Relaxed structures: W2CrSe4Te2

One point defect at a time was put into W2CrSe4Te2: Cr vacancy; Se vacancy (site 3 of 4); Te-on-W antisite (site 2 of 2). The perfect cell has 36 atoms. Its lattice was held, and the atoms relaxed.

A neutral Cr vacancy in W2CrSe4Te2 (P3m1), 36-atom cell, spin-polarized, relaxed in r2SCAN+rVV10 (doubtful):
{"group": "P3m1", "cell": {"a": 6.693, "c": 20.763}, "sites": [["Cr", "3d", 0.3587, 0.1793, 0.0016], ["Se", "1a", 0, 0, 0.2775], ["Se", "1a", 0, 0, 0.4365], ["Se", "1b", "1/3", "2/3", 0.5894], ["Se", "1b", "1/3", "2/3", 0.7479], ["Se", "3d", 0.0002, 0.5001, 0.2779], ["Se", "3d", 0.3325, 0.1663, 0.748], ["Se", "3d", 0.3336, 0.1668, 0.5892], ["Se", "3d", 0.5001, 0.0002, 0.4365], ["Te", "1a", 0, 0, 0.0812], ["Te", "1a", 0, 0, 0.9218], ["Te", "3d", 0.0013, 0.5007, 0.9092], ["Te", "3d", 0.5001, 0.0001, 0.0945], ["W", "1a", 0, 0, 0.6684], ["W", "1b", "1/3", "2/3", 0.3573], ["W", "3d", 0.3332, 0.1666, 0.3571], ["W", "3d", 0.5001, 0.0003, 0.6687]]}

A neutral Cr vacancy in W2CrSe4Te2 (P3m1), 36-atom cell, spin-polarized, relaxed in rVV10 (doubtful):
{"group": "P3m1", "cell": {"a": 6.803, "c": 20.729}, "sites": [["Cr", "3d", 0.3733, 0.1866, 0.0021], ["Se", "1a", 0, 0, 0.2744], ["Se", "1a", 0, 0, 0.4367], ["Se", "1b", "1/3", "2/3", 0.5885], ["Se", "1b", "1/3", "2/3", 0.7501], ["Se", "3d", 0.0003, 0.5002, 0.275], ["Se", "3d", 0.3325, 0.1662, 0.7503], ["Se", "3d", 0.3336, 0.1668, 0.5883], ["Se", "3d", 0.5001, 0.0003, 0.4368], ["Te", "1a", 0, 0, 0.0783], ["Te", "1a", 0, 0, 0.9259], ["Te", "3d", 0.0008, 0.5004, 0.9107], ["Te", "3d", 0.5007, 0.0013, 0.0946], ["W", "1a", 0, 0, 0.6691], ["W", "1b", "1/3", "2/3", 0.356], ["W", "3d", 0.333, 0.1665, 0.3557], ["W", "3d", 0.5002, 0.0004, 0.6694]]}

A neutral Se vacancy (site 3 of 4) in W2CrSe4Te2 (P3m1), 36-atom cell, spin-polarized, relaxed in r2SCAN+rVV10 (doubtful):
{"group": "P3m1", "cell": {"a": 6.693, "c": 20.763}, "sites": [["Cr", "1b", "1/3", "2/3", 0.0031], ["Cr", "3d", 0.3177, 0.1588, 0.0035], ["Se", "1a", 0, 0, 0.4364], ["Se", "1b", "1/3", "2/3", 0.5898], ["Se", "1b", "1/3", "2/3", 0.7488], ["Se", "3d", 0.0015, 0.5007, 0.2758], ["Se", "3d", 0.3334, 0.1667, 0.5899], ["Se", "3d", 0.3336, 0.1668, 0.7487], ["Se", "3d", 0.5031, 0.0062, 0.4329], ["Te", "1a", 0, 0, 0.0991], ["Te", "1a", 0, 0, 0.9093], ["Te", "3d", 0.5021, 0.0042, 0.0911], ["Te", "3d", 0.5022, 0.0045, 0.9154], ["W", "1a", 0, 0, 0.6693], ["W", "1b", "1/3", "2/3", 0.3548], ["W", "3d", 0.0001, 0.5, 0.6693], ["W", "3d", 0.319, 0.1595, 0.3547]]}

A neutral Se vacancy (site 3 of 4) in W2CrSe4Te2 (P3m1), 36-atom cell, spin-polarized, relaxed in rVV10 (doubtful):
{"group": "P3m1", "cell": {"a": 6.803, "c": 20.729}, "sites": [["Cr", "1b", "1/3", "2/3", 0.0026], ["Cr", "3d", 0.3348, 0.1674, 0.0028], ["Se", "1a", 0, 0, 0.4373], ["Se", "1b", "1/3", "2/3", 0.5901], ["Se", "1b", "1/3", "2/3", 0.7522], ["Se", "3d", 0.0011, 0.5005, 0.2728], ["Se", "3d", 0.3332, 0.1666, 0.7522], ["Se", "3d", 0.3334, 0.1667, 0.5901], ["Se", "3d", 0.5031, 0.0061, 0.4329], ["Te", "1a", 0, 0, 0.088], ["Te", "1a", 0, 0, 0.9182], ["Te", "3d", 0.5005, 0.0009, 0.0882], ["Te", "3d", 0.5006, 0.0011, 0.917], ["W", "1a", 0, 0, 0.6711], ["W", "1b", "1/3", "2/3", 0.3533], ["W", "3d", 0, 0.5, 0.6712], ["W", "3d", 0.3168, 0.1584, 0.3533]]}

A neutral Te-on-W antisite (site 2 of 2) in W2CrSe4Te2 (P3m1), 36-atom cell, spin-polarized, relaxed in r2SCAN+rVV10 (doubtful):
36
Lattice="6.6928 0 0 -3.3464 5.7962 0 0 0 20.7627" pbc="T T T"
Cr 0.053 0.023 0.018
Cr 3.276 0.038 0.026
Cr 1.677 2.836 0.018
Cr 4.994 2.91 0.019
Te 1.664 4.832 1.833
Te -0.025 1.943 1.901
Te 3.353 1.94 1.925
Te -1.679 4.816 1.925
Se -0.025 1.943 5.76
Se 3.322 1.945 5.759
Se -1.699 4.841 5.759
Se 1.649 4.841 5.757
W 3.32 0.012 7.402
W 6.669 0.011 7.406
W 1.649 2.909 7.406
W 4.995 2.909 7.407
Se 1.645 4.843 9.049
Se -0.025 1.943 9.054
Se 3.323 1.941 9.054
Se -1.695 4.841 9.054
Se 1.791 3.017 12.111
Se 3.3 5.63 12.111
Se 3.329 0.007 12.293
Se 4.962 2.928 12.254
Te 0.323 1.743 13.889
W 3.315 1.997 13.901
W -1.748 4.821 13.901
W 1.691 4.817 13.9
Se 3.329 0.007 15.507
Se 4.967 2.926 15.542
Se 1.787 3.015 15.688
Se 3.3 5.634 15.688
Te -0.027 1.945 18.909
Te 3.351 1.937 18.885
Te -1.678 4.82 18.885
Te 1.658 4.836 18.986
